Relaxed structures: PbTiO3

The amount of In in PbTiO3 was varied, by putting it in place of one Pb atom in cells of 30 and 20 atoms. In each cell the atoms and the lattice relaxed.

In substituting for Pb in PbTiO3 (P4mm), 16.7% In, spin-polarized, relaxed in r2SCAN (VASP):
30
Lattice="3.8452 3.8456 -4.4381 3.8452 -3.8456 -4.4381 -3.8472 0 -8.8785" pbc="T T T"
In 3.821 0 -16.887
Ti 1.9 -1.943 -15.121
Ti 1.9 1.943 -15.121
O 1.921 -1.923 -13.371
O 1.921 1.923 -13.371
Pb -0.014 0 -12.742
Pb 3.864 0 -12.734
O -0.009 -1.955 -11.162
O 5.759 0 -11.165
O -0.009 1.955 -11.162
O 1.9 0 -11.139
Ti 1.93 -1.913 -10.72
Ti 1.93 1.913 -10.72
O 1.921 -1.939 -8.965
O 1.921 1.939 -8.965
Pb -0.005 0 -8.29
Pb 3.875 0 -8.293
O -0.001 -1.919 -6.706
O 3.851 -1.915 -6.716
O -1.948 0 -6.743
O 1.927 0 -6.7
O 5.782 0 -6.711
O -0.001 1.919 -6.706
O 3.851 1.915 -6.716
Ti 1.934 -1.926 -6.256
Ti 1.934 1.926 -6.256
O 1.922 -1.924 -4.506
O 1.922 1.924 -4.506
Pb -0.005 0 -3.855
O 1.95 0 -2.268

In substituting for Pb in PbTiO3 (P4mm), 16.7% In, spin-polarized, relaxed in PBEsol (VASP):
30
Lattice="3.8497 3.8482 -4.2929 3.8497 -3.8482 -4.2929 -3.8466 0 -8.5834" pbc="T T T"
In 3.822 0 -16.378
Ti 1.906 -1.945 -14.643
Ti 1.906 1.945 -14.643
O 1.917 -1.935 -12.883
O 1.917 1.935 -12.883
Pb -0.01 0 -12.365
Pb 3.867 0 -12.36
O -0.007 -1.954 -10.772
O 1.905 0 -10.763
O 5.769 0 -10.8
O -0.007 1.954 -10.772
Ti 1.934 -1.915 -10.386
Ti 1.934 1.915 -10.386
O 1.923 -1.931 -8.62
O 1.923 1.931 -8.62
Pb -0.002 0 -8.056
Pb 3.882 0 -8.07
O 0.002 -1.922 -6.466
O 3.857 -1.919 -6.496
O -1.947 0 -6.493
O 1.932 0 -6.46
O 5.784 0 -6.467
O 0.002 1.922 -6.466
O 3.857 1.919 -6.496
Ti 1.942 -1.93 -6.081
Ti 1.942 1.93 -6.081
O 1.946 -1.948 -4.32
O 1.946 1.948 -4.32
Pb -0.003 0 -3.779
O 1.95 0 -2.191

In substituting for Pb in PbTiO3 (P4mm), 25% In, spin-polarized, relaxed in r2SCAN (VASP):
{"group": "I4mm", "cell": {"a": 7.674, "c": 8.941}, "sites": [["In", "2a", 0, 0, 0.9012], ["O", "8c", 0.2487, 0.2487, 0.509], ["O", "8d", 0, 0.2468, 0.7582], ["O", "8d", 0, 0.2524, 0.2567], ["Pb", "2a", 0, 0, 0.4345], ["Pb", "4b", 0, 0.5, 0.4351], ["Ti", "8c", 0.2479, 0.2479, 0.2046]]}

In substituting for Pb in PbTiO3 (P4mm), 25% In, spin-polarized, relaxed in PBEsol (VASP):
{"group": "I4mm", "cell": {"a": 7.671, "c": 8.676}, "sites": [["In", "2a", 0, 0, 0.9061], ["O", "8c", 0.2476, 0.2476, 0.0043], ["O", "8d", 0, 0.2475, 0.7546], ["O", "8d", 0, 0.2517, 0.2579], ["Pb", "2a", 0, 0, 0.4394], ["Pb", "4b", 0, 0.5, 0.4398], ["Ti", "8c", 0.2477, 0.2477, 0.2068]]}
